Relaxed structures: Mn3ZnS2Te2

Shear strain was applied to Mn3ZnS2Te2 between [001] and [010]. The strain is the decrease of the right angle between them, in hundredths of a radian. Indices refer to the conventional cell of the ordered crystal (Cm). Only the atoms relaxed in the strained cells.

Mn3ZnS2Te2 (started in Pm), spin-polarized, relaxed in PBEsol:
{"group": "Cm", "cell": {"a": 6.967, "b": 4.079, "c": 13.194, "beta": 102.69}, "sites": [["Mn", "2a", 0.0464, 0.5, 0.5316], ["Mn", "2a", 0.2074, 0, 0.7177], ["Mn", "2a", 0.2549, 0.5, 0.2295], ["S", "2a", 0.0375, 0.5, 0.7025], ["S", "2a", 0.0711, 0, 0.1912], ["Te", "2a", 0.2954, 0, 0.9287], ["Te", "2a", 0.3437, 0.5, 0.4384], ["Zn", "2a", 0.4936, 0.5, 0.0105]]}

Mn3ZnS2Te2 (Pm), spin-polarized, relaxed in r2SCAN:
{"group": "Pm", "cell": {"a": 7.159, "b": 4.173, "c": 13.814, "beta": 100.58}, "sites": [["Mn", "1a", 0.2389, 0, 0.7368], ["Mn", "1a", 0.515, 0, 0.519], ["Mn", "1a", 0.7452, 0, 0.2295], ["Mn", "1b", 0.0143, 0.5, 0.5188], ["Mn", "1b", 0.2453, 0.5, 0.2298], ["Mn", "1b", 0.7387, 0.5, 0.7363], ["S", "1a", 0.0626, 0, 0.1856], ["S", "1a", 0.5595, 0, 0.6943], ["S", "1b", 0.0597, 0.5, 0.6944], ["S", "1b", 0.5625, 0.5, 0.1857], ["Te", "1a", 0.3099, 0, 0.9396], ["Te", "1a", 0.8179, 0, 0.4319], ["Te", "1b", 0.3182, 0.5, 0.4322], ["Te", "1b", 0.8098, 0.5, 0.9393], ["Zn", "1a", 0.0011, 0, 0.0133], ["Zn", "1b", 0.5014, 0.5, 0.0135]]}

Mn3ZnS2Te2 (Pm), +1.2% shear strain between [001] and [010], spin-polarized, relaxed in HSE06:
16
Lattice="0.0259 4.2153 -0.0005 1.4615 0.0094 7.0825 13.9672 0.0818 -0.2914" pbc="T T T"
Zn 13.813 4.294 -0.272
Mn 6.769 2.15 -0.061
S 11.482 0.078 0.202
S 4.382 2.128 0.343
Mn 11.126 2.188 1.506
Mn 4.028 4.236 1.634
Te 8.411 2.151 2.07
Te 1.307 4.215 2.19
Zn 14.529 2.192 3.27
Mn 7.487 0.047 3.48
S 12.225 2.188 3.743
S 5.126 4.239 3.884
Mn 11.843 0.082 5.048
Mn 4.746 2.133 5.175
Te 9.155 4.263 5.611
Te 2.025 2.111 5.731

Mn3ZnS2Te2 (Pm), +2.4% shear strain between [001] and [010], spin-polarized, relaxed in HSE06:
16
Lattice="0.0518 4.2153 -0.0011 1.4615 0.0189 7.0825 13.9672 0.1636 -0.2914" pbc="T T T"
Zn 13.839 4.374 -0.272
Mn 6.782 2.189 -0.059
S 11.481 0.154 0.201
S 4.395 2.151 0.341
Mn 11.138 2.264 1.505
Mn 4.055 4.261 1.632
Te 8.424 2.194 2.072
Te 1.334 4.214 2.19
Zn 14.544 2.276 3.27
Mn 7.485 0.095 3.482
S 12.238 2.271 3.741
S 5.15 4.262 3.883
Mn 11.842 0.166 5.047
Mn 4.76 2.156 5.173
Te 9.18 4.309 5.612
Te 2.039 2.115 5.732

Mn3ZnS2Te2 (Pm), +2.4% shear strain between [001] and [010], spin-polarized, relaxed in PBEsol:
16
Lattice="0.049 4.079 0 1.5291 0.0183 6.7979 13.1966 0.1583 0.0126" pbc="T T T"
S 4.012 2.029 0.26
Mn 6.275 2.187 0.32
S 10.782 0.147 0.493
Mn 4.092 4.061 1.416
Mn 10.583 2.188 1.742
Te 1.442 4.072 2.009
Te 7.961 2.181 2.34
Zn 13.837 2.199 3.368
Mn 7.016 0.156 3.718
S 4.802 4.077 3.659
S 11.571 2.194 3.892
Mn 4.83 2.031 4.816
Mn 11.322 0.156 5.142
Te 2.181 2.042 5.408
Te 8.701 0.15 5.74
Zn 14.626 4.247 6.768

Mn3ZnS2Te2 (Pm), +2.4% shear strain between [001] and [010], spin-polarized, relaxed in r2SCAN:
16
Lattice="0.0512 4.1727 -0.001 1.4533 0.0187 7.0108 13.8093 0.162 -0.2719" pbc="T T T"
Zn 13.679 4.331 -0.26
Mn 6.689 2.177 -0.029
S 11.337 0.151 0.215
S 4.332 2.119 0.336
Mn 11.018 2.24 1.508
Mn 4.04 4.206 1.603
Te 8.329 2.177 2.075
Te 1.339 4.173 2.155
Zn 14.38 2.254 3.246
Mn 7.39 0.099 3.477
S 12.089 2.246 3.72
S 5.085 4.217 3.841
Mn 11.719 0.162 5.014
Mn 4.74 2.131 5.109
Te 9.081 4.274 5.58
Te 2.04 2.095 5.661

Mn3ZnS2Te2 (Pm), +3.6% shear strain between [001] and [010], spin-polarized, relaxed in HSE06:
16
Lattice="0.0777 4.2153 -0.0016 1.4615 0.0283 7.0825 13.9672 0.2454 -0.2914" pbc="T T T"
Zn 13.864 4.454 -0.274
Mn 6.795 2.231 -0.062
S 11.481 0.231 0.201
S 4.408 2.173 0.344
Mn 11.151 2.343 1.505
Mn 4.081 4.284 1.634
Te 8.437 2.238 2.07
Te 1.359 4.214 2.189
Zn 14.556 2.36 3.268
Mn 7.486 0.142 3.48
S 12.25 2.352 3.742
S 5.177 4.285 3.885
Mn 11.842 0.249 5.047
Mn 4.773 2.179 5.175
Te 9.207 4.356 5.61
Te 2.052 2.12 5.73

Mn3ZnS2Te2 (Pm), +3.6% shear strain between [001] and [010], spin-polarized, relaxed in PBEsol:
16
Lattice="0.0734 4.079 0.0001 1.5291 0.0274 6.7979 13.1966 0.2375 0.0126" pbc="T T T"
S 4.029 2.026 0.264
Mn 6.286 2.256 0.315
S 10.782 0.219 0.491
Mn 4.115 4.055 1.422
Mn 10.595 2.26 1.74
Te 1.466 4.07 2.011
Te 7.973 2.248 2.335
Zn 13.849 2.279 3.37
Mn 7.015 0.23 3.713
S 4.831 4.08 3.663
S 11.583 2.271 3.89
Mn 4.841 2.03 4.821
Mn 11.322 0.234 5.139
Te 2.193 2.044 5.41
Te 8.7 0.222 5.735
Zn 14.65 4.332 6.77

Mn3ZnS2Te2 (Pm), +3.6% shear strain between [001] and [010], spin-polarized, relaxed in r2SCAN:
16
Lattice="0.0769 4.1727 -0.0015 1.4533 0.028 7.0108 13.8093 0.2429 -0.2719" pbc="T T T"
Zn 13.704 4.411 -0.259
Mn 6.701 2.221 -0.029
S 11.337 0.224 0.214
S 4.346 2.138 0.335
Mn 11.031 2.314 1.507
Mn 4.064 4.225 1.602
Te 8.343 2.223 2.075
Te 1.364 4.173 2.156
Zn 14.392 2.339 3.247
Mn 7.39 0.149 3.477
S 12.102 2.325 3.719
S 5.112 4.239 3.84
Mn 11.719 0.243 5.013
Mn 4.752 2.154 5.108
Te 9.108 4.324 5.58
Te 2.052 2.1 5.662
